Relaxed structures: Na2MnCoAs2

One point defect at a time was put into Na2MnCoAs2: Co vacancy; Na interstitial; N interstitial. The perfect cell has 24 atoms. Its lattice was held, and the atoms relaxed.

A neutral Co vacancy in Na2MnCoAs2 (P-4m2), 24-atom cell, spin-polarized, relaxed in PBE (VASP) (doubtful):
{"group": "I-4m2", "cell": {"a": 7.927, "c": 14.191}, "sites": [["As", "8i", 0, 0.2483, 0.9], ["As", "8i", 0, 0.2571, 0.4023], ["Co", "2a", 0, 0, 0], ["Co", "4f", 0, 0.5, 0.5001], ["Mn", "8g", 0.2478, 0.2478, 0], ["Na", "8i", 0, 0.2437, 0.6713], ["Na", "8i", 0, 0.2533, 0.1783]]}

A neutral Na interstitial in Na2MnCoAs2 (P-4m2), 24-atom cell, spin-polarized, relaxed in PBE (VASP) (doubtful):
{"group": "I-4m2", "cell": {"a": 7.927, "c": 14.191}, "sites": [["As", "8i", 0, 0.2384, 0.6572], ["As", "8i", 0, 0.2561, 0.1439], ["Co", "2c", 0, 0.5, 0.25], ["Co", "2d", 0, 0.5, 0.75], ["Co", "4e", 0, 0, 0.2379], ["Mn", "8h", 0.2437, 0.2563, 0.25], ["Na", "2a", 0, 0, 0], ["Na", "8i", 0, 0.2453, 0.427], ["Na", "8i", 0, 0.2911, 0.9139]]}

A neutral N interstitial in Na2MnCoAs2 (P-4m2), 24-atom cell, spin-polarized, relaxed in PBE (VASP) (doubtful):
25
Lattice="0 7.9266 0 -7.9266 0 0 3.9633 3.9633 7.0954" pbc="T T T"
Co -0.061 0.076 0.088
Co -0.061 3.889 0.088
Mn -5.916 5.946 0.108
Mn -2.132 5.946 0.108
As -5.984 3.944 1.371
As -2.064 3.944 1.371
As -5.984 7.947 1.371
As -2.064 7.947 1.371
Na -4.024 1.982 2.179
Na -0.061 1.982 2.491
Na -4.024 5.946 2.528
Na -0.061 5.946 2.535
N -4.024 9.909 4.315
Na -2.246 3.763 4.528
Na 2.125 3.763 4.528
Na -2.246 8.128 4.528
Na 2.125 8.128 4.528
As -0.061 5.946 5.608
As -4.024 5.946 5.678
As -0.061 9.909 5.705
As -4.024 9.909 6.088
Co -0.061 3.981 7.034
Mn -2.038 5.946 7.017
Mn 1.916 5.946 7.017
Co -0.061 7.91 7.034
